Relaxed structures: MgO

Films of MgO with (10-10) faces were cut to different thicknesses. Each has the bulk's composition, and bare surfaces. The in-plane lattice was held at the bulk's, and all atoms relaxed.

The (10-10) surface of MgO (P63/mmc), 9.1 Å film, relaxed in PBEsol:
12
Lattice="3.494 0 0 0 4.1941 0 0 0 20.0552" pbc="T T F"
O 1.747 1.049 6.523
Mg 1.747 3.146 6.621
Mg 0 1.049 7.48
O 0 3.146 7.522
O 0 1.049 9.522
Mg 0 3.146 9.545
Mg 1.747 1.049 10.511
O 1.747 3.146 10.534
O 1.747 1.049 12.533
Mg 1.747 3.146 12.575
Mg 0 1.049 13.434
O 0 3.146 13.532

The (10-10) surface of MgO (P63/mmc), 12.1 Å film, relaxed in PBEsol:
16
Lattice="3.494 0 0 0 4.1941 0 0 0 23.0788" pbc="T T F"
O 1.747 1.049 6.522
Mg 1.747 3.146 6.619
Mg 0 1.049 7.481
O 0 3.146 7.52
O 0 1.049 9.523
Mg 0 3.146 9.54
Mg 1.747 1.049 10.525
O 1.747 3.146 10.534
O 1.747 1.049 12.545
Mg 1.747 3.146 12.554
Mg 0 1.049 13.539
O 0 3.146 13.556
O 0 1.049 15.558
Mg 0 3.146 15.598
Mg 1.747 1.049 16.46
O 1.747 3.146 16.557

The (10-10) surface of MgO (P63/mmc), 15.1 Å film, relaxed in PBEsol:
20
Lattice="3.494 0 0 0 4.1941 0 0 0 26.1025" pbc="T T F"
O 1.747 1.049 6.521
Mg 1.747 3.146 6.617
Mg 0 1.049 7.48
O 0 3.146 7.519
O 0 1.049 9.522
Mg 0 3.146 9.538
Mg 1.747 1.049 10.525
O 1.747 3.146 10.533
O 1.747 1.049 12.546
Mg 1.747 3.146 12.55
Mg 0 1.049 13.553
O 0 3.146 13.557
O 0 1.049 15.57
Mg 0 3.146 15.577
Mg 1.747 1.049 16.564
O 1.747 3.146 16.58
O 1.747 1.049 18.583
Mg 1.747 3.146 18.623
Mg 0 1.049 19.485
O 0 3.146 19.582

The (10-10) surface of MgO (P63/mmc), 18.1 Å film, relaxed in PBEsol:
24
Lattice="3.494 0 0 0 4.1941 0 0 0 29.1261" pbc="T T F"
O 1.747 1.049 6.52
Mg 1.747 3.146 6.616
Mg 0 1.049 7.479
O 0 3.146 7.518
O 0 1.049 9.521
Mg 0 3.146 9.537
Mg 1.747 1.049 10.525
O 1.747 3.146 10.532
O 1.747 1.049 12.545
Mg 1.747 3.146 12.548
Mg 0 1.049 13.554
O 0 3.146 13.555
O 0 1.049 15.571
Mg 0 3.146 15.573
Mg 1.747 1.049 16.578
O 1.747 3.146 16.581
O 1.747 1.049 18.594
Mg 1.747 3.146 18.601
Mg 0 1.049 19.589
O 0 3.146 19.605
O 0 1.049 21.608
Mg 0 3.146 21.647
Mg 1.747 1.049 22.51
O 1.747 3.146 22.606
